Relaxed structures: Ga3AlO6

One point defect at a time was put into Ga3AlO6: O vacancy (site 2 of 2); Al vacancy. The perfect cell has 40 atoms. Its lattice was held, and the atoms relaxed.

A neutral O vacancy (site 2 of 2) in Ga3AlO6 (R3), 40-atom cell, relaxed in PBEsol (VASP):
39
Lattice="-4.948 2.8567 -4.4475 4.948 2.8567 -4.4475 0 -5.7135 -4.4475" pbc="T T T"
Ga 0.013 0.001 -11.363
O 0.831 -1.31 -10.017
O -1.538 -0.102 -9.98
O 0.677 1.339 -10.006
Al -2.577 -1.433 -9.208
Al 2.482 -1.422 -9.125
Al 0.003 2.819 -9.121
Ga -0.102 -0.222 -8.419
O -3.162 -2.665 -7.814
O 1.742 -2.691 -7.816
O 3.97 -1.449 -7.822
O -3.132 -0.182 -7.822
O 1.767 -0.149 -7.819
O -0.745 1.548 -7.803
O 1.49 2.824 -7.838
O -0.698 4.138 -7.815
Ga -0.111 -2.619 -7.159
Ga -2.476 1.426 -6.972
Ga 2.488 1.416 -6.97
Ga -2.553 -1.421 -6.252
Ga 2.485 -1.441 -6.326
Ga 0.014 2.847 -6.339
O 0.776 -4.136 -5.566
O -1.541 -2.883 -5.572
O -1.635 0.117 -5.583
O -3.988 1.372 -5.562
O 0.958 1.369 -5.559
O 3.192 2.788 -5.568
O 0.735 -1.488 -5.538
O 3.298 0.124 -5.548
O -1.738 2.808 -5.527
Al 0.017 0.013 -4.669
Ga 0.005 -2.856 -4.211
Ga -2.473 1.427 -4.154
Ga 2.492 1.438 -4.152
O -0.734 -1.262 -3.375
O 1.489 -0.006 -3.358
O -0.715 1.329 -3.389
Ga -0.004 0.039 -1.892

A neutral Al vacancy in Ga3AlO6 (R3), 40-atom cell, spin-polarized, relaxed in PBEsol (VASP):
{"group": "R3", "cell": {"a": 9.896, "c": 13.342}, "sites": [["Al", "9b", 0.1664, 0.3349, 0.6833], ["Ga", "3a", 0, 0, 0.1581], ["Ga", "3a", 0, 0, 0.6467], ["Ga", "3a", 0, 0, 0.8585], ["Ga", "9b", 0.1673, 0.3398, 0.191], ["Ga", "9b", 0.1678, 0.8296, 0.4739], ["Ga", "9b", 0.1684, 0.826, 0.9783], ["O", "9b", 0.0038, 0.6596, 0.7457], ["O", "9b", 0.0043, 0.8426, 0.2437], ["O", "9b", 0.0065, 0.1785, 0.0839], ["O", "9b", 0.0097, 0.158, 0.7504], ["O", "9b", 0.0179, 0.3346, 0.5887], ["O", "9b", 0.0203, 0.8357, 0.5842], ["O", "9b", 0.1551, 0.4687, 0.0862], ["O", "9b", 0.1674, 0.6844, 0.5862]]}
